CaHfNi4Si4 (C2/m)

The starting structure is that of ErNi2Si2 (I4/mmm), with Er replaced by equal parts of Ca and Hf in one ordered arrangement.

VASP relaxed the cell in PBEsol, with PBE PAW potentials (Si, Ca_sv, Ni, Hf_pv), a 450 eV cutoff, Gaussian smearing of 0.1 eV. A copy was also relaxed with the machine-learned potential PET-OMat-S.

Computing times, on virtual CPUs of a shared server
Method | k-points | One run
PBEsol (VASP) | 10×10×5 | 3 min on 4 CPUs
PET-OMat-S | n/a | under 1 s on 1 CPU
One run is the wall time to compute the 10-atom cell from scratch, at fixed geometry with those k-points, plus any analysis of its bands, orbitals and charges, which differs between methods.

The density of states is a broadened average over interpolated bands, and can be 20% or more from the value at the Fermi level itself. The properties listed below are for a state with no moment on Ni.

The crystal is monoclinic (C2/m). Its primitive cell in POSCAR format:
CaHfNi4Si4
1.0
5.1194 -1.9158 0.0003
5.1194 1.9158 0.0003
-2.8608 0 7.1176
Si Ca Ni Hf
4 1 4 1
Direct
0.3735 0.3735 0.6947
0.62 0.62 0.8177
0.38 0.38 0.1823
0.6265 0.6265 0.3053
0 0 0.5
0.2464 0.2464 0.8778
0.7485 0.7485 0.6283
0.2515 0.2515 0.3717
0.7536 0.7536 0.1222
0 0 0

Formation energy (eV/atom): PBEsol gives −0.748, PET-OMat-S gives −0.684
Volume per atom (Å³): PBEsol gives 13.96, PET-OMat-S gives 14.35
Bulk modulus (GPa): PET-OMat-S gives 141
Density of states at E_F (states/eV per atom): PBEsol gives 0.61

It has no band gap in PBEsol, and the states at the Fermi level are mainly Ni d.

At 0 K, PET-OMat-S finds no imaginary vibration in a supercell of 80 atoms.